Relaxed structures: BaPdAsO5

In BaPdAsO5, one As atom in 4 was replaced by C, Sb or Te. All runs used one cell of 32 atoms, in which the atoms and the lattice relaxed.

BaPdAsO5 (C2/c), relaxed in r2SCAN:
{"group": "C2/c", "cell": {"a": 7.555, "b": 9.644, "c": 6.962, "beta": 104.46}, "sites": [["As", "4e", 0, 0.2848, 0.25], ["Ba", "4e", 0, 0.3559, 0.75], ["O", "4e", 0, 0.0743, 0.75], ["O", "8f", 0.1206, 0.1813, 0.1256], ["O", "8f", 0.136, 0.3876, 0.4184], ["Pd", "4a", 0, 0, 0]]}

BaPdAsO5 (C2/c), relaxed in PBEsol:
{"group": "C2/c", "cell": {"a": 7.562, "b": 9.568, "c": 6.926, "beta": 104.1}, "sites": [["As", "4e", 0, 0.2841, 0.25], ["Ba", "4e", 0, 0.357, 0.75], ["O", "4e", 0, 0.0752, 0.75], ["O", "8f", 0.1241, 0.1792, 0.1258], ["O", "8f", 0.1339, 0.3884, 0.421], ["Pd", "4a", 0, 0, 0]]}

C substituting for As in BaPdAsO5 (C2/c), 1 in 4, spin-polarized, relaxed in r2SCAN:
32
Lattice="-7.4715 0 -0.012 2.118 -4.8055 6.7096 2.118 4.8055 6.7096" pbc="T T T"
O -0.394 -0.782 1.665
O -1.474 1.74 2.541
O -3.469 -1.123 2.804
Pd -0.825 -0.045 3.344
O -0.091 -1.764 4.198
O -5.644 1.368 4.267
O -4.057 3.051 4.269
As -1.213 -2.779 5.028
Ba -4.949 -1.361 5.022
O -1.213 0.685 5.028
C -4.949 2.286 5.022
Ba -1.213 3.384 5.028
O -4.254 1.368 5.776
O 1.63 3.051 5.787
O -2.336 -1.764 5.857
O -0.485 -3.757 6.177
Pd -1.601 -0.045 6.711
Pd -5.175 4.735 6.695
O -2.818 3.727 7.249
O 1.043 -1.123 7.252
O -0.952 1.74 7.515
O -4.551 -3.11 7.601
Ba 1.66 1.384 8.259
As 1.783 -2.099 8.395
O -2.033 -0.782 8.39
As -2.091 2.707 8.37
Ba -1.968 -3.421 8.506
O -3.229 1.695 9.152
O 2.509 -1.079 9.516
Pd -2.605 -0.071 10.058
O 0.176 1.049 10.588
O -2.831 0.746 11.731

C substituting for As in BaPdAsO5 (C2/c), 1 in 4, spin-polarized, relaxed in PBEsol:
32
Lattice="-7.4881 0 -0.0494 2.1562 -4.7618 6.7074 2.1562 4.7618 6.7074" pbc="T T T"
O -0.363 -0.777 1.669
O -1.538 1.689 2.508
O -3.441 -1.088 2.807
Pd -0.808 -0.034 3.332
O -0.038 -1.712 4.197
O -5.61 1.346 4.202
O -4.022 3.022 4.259
As -1.191 -2.731 5.012
Ba -4.935 -1.349 4.987
O -1.191 0.693 5.012
C -4.935 2.247 4.987
Ba -1.191 3.363 5.012
O -2.343 -1.712 5.827
O -4.26 1.346 5.772
O 1.641 3.022 5.765
O -0.49 -3.718 6.183
Pd -5.217 4.692 6.647
Pd -1.573 -0.034 6.692
O 1.059 -1.088 7.217
O -2.722 3.685 7.219
O -4.557 -3.098 7.536
O -0.844 1.689 7.516
Ba 1.756 1.356 8.277
As 1.773 -2.086 8.374
O -2.019 -0.777 8.355
As -1.999 2.676 8.358
Ba -1.982 -3.406 8.454
O -3.157 1.664 9.146
O 2.496 -1.076 9.512
Pd -2.497 -0.07 10.036
O 0.264 1.044 10.549
O -2.779 0.747 11.695

Sb substituting for As in BaPdAsO5 (C2/c), 1 in 4, relaxed in r2SCAN:
32
Lattice="-7.5887 0 0.138 2.0196 -4.8582 6.7105 2.0196 4.8582 6.7105" pbc="T T T"
O -0.433 -0.683 1.72
O -1.553 1.767 2.541
O -3.506 -1.069 2.851
Pd -0.848 0.036 3.408
O -5.859 0.904 3.882
O -0.2 -1.742 4.246
As -1.331 -2.731 5.085
O -1.331 0.764 5.085
Ba -1.331 3.509 5.085
Ba -5.125 -1.487 5.154
Sb -5.125 2.059 5.154
O -2.462 -1.742 5.924
O 1.23 3.131 5.99
O -0.599 -3.731 6.215
O -4.392 0.904 6.425
Pd 1.979 -4.832 6.735
Pd -1.814 0.036 6.761
O 0.844 -1.069 7.318
O -2.996 3.72 7.298
O -1.11 1.767 7.628
O -4.888 -3.069 7.67
Ba -2.204 -3.457 8.418
As 1.593 -2.085 8.42
O -2.229 -0.683 8.45
Ba 1.561 1.401 8.461
As -2.236 2.774 8.46
O -3.344 1.789 9.348
O 2.353 -1.138 9.582
Pd -2.622 0.026 10.145
O -0.044 1.127 10.664
O -1.872 -1.727 10.89
O -3.106 0.671 11.864

Sb substituting for As in BaPdAsO5 (C2/c), 1 in 4, relaxed in PBEsol:
32
Lattice="-7.5874 0 0.1206 2.0342 -4.8189 6.6874 2.0342 4.8189 6.6874" pbc="T T T"
O -0.422 -0.686 1.714
O -1.564 1.735 2.529
O -3.517 -1.052 2.852
Pd -0.83 0.035 3.395
O -5.835 0.891 3.839
O -0.164 -1.715 4.232
As -1.32 -2.707 5.061
Ba -5.113 -1.465 5.121
O -1.32 0.766 5.061
Sb -5.113 2.055 5.121
Ba -1.32 3.485 5.061
O -2.476 -1.715 5.889
O 1.216 3.124 5.973
O -0.604 -3.715 6.209
O -4.391 0.891 6.403
Pd 1.995 -4.791 6.712
Pd -1.809 0.035 6.726
O -2.965 3.704 7.243
O 0.878 -1.052 7.27
O -4.842 -3.06 7.626
O -1.075 1.735 7.593
Ba -2.182 -3.438 8.384
As 1.614 -2.072 8.389
O -2.218 -0.686 8.408
Ba 1.577 1.381 8.425
As -2.219 2.747 8.42
O -3.35 1.759 9.304
O 2.36 -1.115 9.566
Pd -2.6 0.027 10.097
O -0.001 1.104 10.6
O -1.821 -1.695 10.836
O -3.079 0.672 11.808

Te substituting for As in BaPdAsO5 (C2/c), 1 in 4, spin-polarized, relaxed in r2SCAN:
32
Lattice="-7.6713 0 0.1083 2.0686 -4.8571 6.7303 2.0686 4.8571 6.7303" pbc="T T T"
Pd -0.007 0.027 0.039
O -0.457 -0.721 1.719
O -1.58 1.777 2.516
O -3.646 -1.058 2.844
Pd -0.899 0.03 3.398
O -5.893 0.985 3.907
O -0.192 -1.731 4.252
As -1.325 -2.717 5.088
Ba -5.161 -1.549 5.142
O -1.325 0.79 5.088
Te -5.161 2.086 5.142
Ba -1.325 3.507 5.088
O -2.458 -1.731 5.925
O 1.287 3.115 5.96
O -0.592 -3.724 6.214
O -4.429 0.985 6.378
Pd -1.751 0.03 6.779
O 0.996 -1.058 7.333
O -2.988 3.682 7.254
O -4.876 -3.096 7.713
O -1.071 1.777 7.661
Ba -2.162 -3.462 8.361
As -2.25 2.757 8.449
As 1.668 -2.1 8.458
O -2.194 -0.721 8.458
Ba 1.58 1.395 8.546
O -3.377 1.761 9.302
O 2.406 -1.175 9.653
Pd -2.644 0.027 10.138
O 0.01 1.133 10.693
O -1.868 -1.742 10.947
O -3.092 0.72 11.873

Te substituting for As in BaPdAsO5 (C2/c), 1 in 4, spin-polarized, relaxed in PBEsol:
32
Lattice="-7.6741 0 0.083 2.0914 -4.8118 6.7128 2.0914 4.8118 6.7128" pbc="T T T"
Pd -0.003 0.023 0.037
O -0.443 -0.726 1.712
O -1.594 1.737 2.5
O -3.65 -1.041 2.845
Pd -0.878 0.028 3.384
O -5.882 0.978 3.864
O -0.151 -1.7 4.238
As -1.309 -2.688 5.066
Ba -5.146 -1.525 5.107
O -1.309 0.789 5.066
Te -5.146 2.087 5.107
Ba -1.309 3.477 5.066
O -2.468 -1.7 5.893
O 1.276 3.113 5.953
O -0.591 -3.703 6.208
O -4.411 0.978 6.35
Pd -1.741 0.028 6.747
O -2.943 3.665 7.21
O 1.031 -1.041 7.286
O -1.025 1.737 7.631
O -4.829 -3.085 7.663
Ba -2.139 -3.44 8.327
As 1.693 -2.088 8.428
O -2.176 -0.726 8.419
As -2.221 2.724 8.416
Ba 1.611 1.372 8.517
O -3.372 1.727 9.264
O 2.415 -1.147 9.635
Pd -2.615 0.023 10.095
O 0.064 1.109 10.636
O -1.803 -1.699 10.891
O -3.055 0.718 11.82
